Relaxed structures: SrWO3

In SrWO3, every Sr atom was replaced by Ca, Ba or Pb. Each began in the structure of SrWO3, and the atoms and the lattice relaxed within its symmetry.

SrWO3 (Pm-3m), relaxed in PBEsol (VASP):
{"group": "Pm-3m", "cell": {"a": 3.972}, "sites": [["O", "3d", 0, 0, 0.5], ["Sr", "1b", 0.5, 0.5, 0.5], ["W", "1a", 0, 0, 0]]}

SrWO3 (Pm-3m), relaxed in r2SCAN-L (VASP):
{"group": "Pm-3m", "cell": {"a": 4.0}, "sites": [["O", "3d", 0, 0, 0.5], ["Sr", "1b", 0.5, 0.5, 0.5], ["W", "1a", 0, 0, 0]]}

CaWO3 (Imma), relaxed in r2SCAN (VASP):
{"group": "Imma", "cell": {"a": 5.537, "b": 7.775, "c": 5.579}, "sites": [["Ca", "4e", 0, 0.25, 0.5143], ["O", "4e", 0, 0.25, 0.0857], ["O", "8g", 0.25, 0.0455, 0.75], ["W", "4a", 0, 0, 0]]}

BaWO3 (Pm-3m), relaxed in PBEsol (VASP):
{"group": "Pm-3m", "cell": {"a": 4.024}, "sites": [["Ba", "1b", 0.5, 0.5, 0.5], ["O", "3d", 0, 0, 0.5], ["W", "1a", 0, 0, 0]]}

PbWO3 (Cmmm), unstable to distortion according to a learned potential, relaxed in r2SCAN (VASP):
{"group": "Cmmm", "cell": {"a": 5.67, "b": 5.672, "c": 4.01}, "sites": [["O", "2d", 0, 0, 0.5], ["O", "4e", 0.25, 0.25, 0], ["Pb", "2c", 0, 0.5, 0.5], ["W", "2a", 0, 0, 0]]}

PbWO3 (started in Cmmm), unstable to distortion according to a learned potential, relaxed in r2SCAN-L (VASP):
{"group": "Pm-3m", "cell": {"a": 4.021}, "sites": [["O", "3d", 0, 0, 0.5], ["Pb", "1b", 0.5, 0.5, 0.5], ["W", "1a", 0, 0, 0]]}

BaWO3 (Pm-3m), held on the lattice of SrWO3, relaxed in PBEsol (VASP):
{"group": "Pm-3m", "cell": {"a": 3.973}, "sites": [["Ba", "1b", 0.5, 0.5, 0.5], ["O", "3d", 0, 0, 0.5], ["W", "1a", 0, 0, 0]]}

BaWO3 (started in Pm-3m), held on the lattice of SrWO3, relaxed in r2SCAN (VASP):
{"group": "Cmmm", "cell": {"a": 5.642, "b": 5.645, "c": 3.989}, "sites": [["Ba", "2c", 0, 0.5, 0.5], ["O", "2d", 0, 0, 0.5], ["O", "4e", 0.25, 0.25, 0], ["W", "2a", 0, 0, 0]]}
